Crystal record: PbSnAsBi (R3m)

The starting structure is that of InAs (F-43m), with In replaced by equal parts of Pb and Sn and half of the As replaced by Bi in one ordered arrangement.

PBE: plane-wave DFT (GPAW), gave the structure
PET-MAD-S 1.6: machine-learned potential, relaxed for itself
LAK: meta-GGA DFT (VASP), at the PBE geometry
revPBE: plane-wave DFT (VASP), relaxed for itself

Computing times, on virtual CPUs of a shared server
Method | k-points | One run
PBE (GPAW) | 10×10×10 | 2.7 min on 4 CPUs
revPBE (VASP) | 10×10×10 | not given
LAK (VASP) | 10×10×10 | not given
PET-MAD-S 1.6 | n/a | under 1 s on 1 CPU
One run is the wall time to compute the 4-atom cell from scratch, at fixed geometry with those k-points, plus any analysis of its bands, orbitals and charges, which differs between methods.

A machine-learned potential finds that this structure, once disturbed, distorts and gains at least 72 meV per atom. The density of states is a broadened average over interpolated bands, and can be 20% or more from the value at the Fermi level itself. The Fermi velocity is from interpolated bands, which at times puts it 10 to 20% too low.

The crystal is trigonal (R3m). Its primitive cell in fractional coordinates:
a, b, c = 4.977, 4.977, 7.364 Å; α, β, γ = 90°, 109.75°, 120°
As 0.9578 0.4789 0.4367
Sn 0.3038 0.1519 0.4557
Pb 0.2325 0.6162 0.8487
Bi 0.0059 0.0029 0.0088

Formation energy (eV/atom): PBE gives 0.148, PET-MAD-S 1.6 gives 0.173, revPBE gives 0.131
Volume per atom (Å³): PBE gives 36.36, PET-MAD-S 1.6 gives 37.15, revPBE gives 37.71
Density of states at E_F (states/eV per atom): PBE gives 0.44, LAK gives 0.40, revPBE gives 0.46
Mean Fermi velocity (10⁵ m/s): PBE gives 6.9, LAK gives 7.5, revPBE gives 6.8

It has no band gap in PBE.

At 0 K, PET-MAD-S 1.6 finds almost no stiffness against one strain. In PBE it is unstable against its elements.